Relaxed structures: SrCaF4

In SrCaF4, every Ca atom was replaced by Mg, Zn, Cd or Pb. Each began in the structure of SrCaF4, and the atoms and the lattice relaxed within its symmetry.

SrPbF4 (P4/mmm), held on the lattice of SrCaF4, relaxed in PBEsol (GPAW):
{"group": "P4/mmm", "cell": {"a": 3.95, "c": 5.624}, "sites": [["F", "4i", 0, 0.5, 0.2568], ["Pb", "1a", 0, 0, 0], ["Sr", "1d", 0.5, 0.5, 0.5]]}
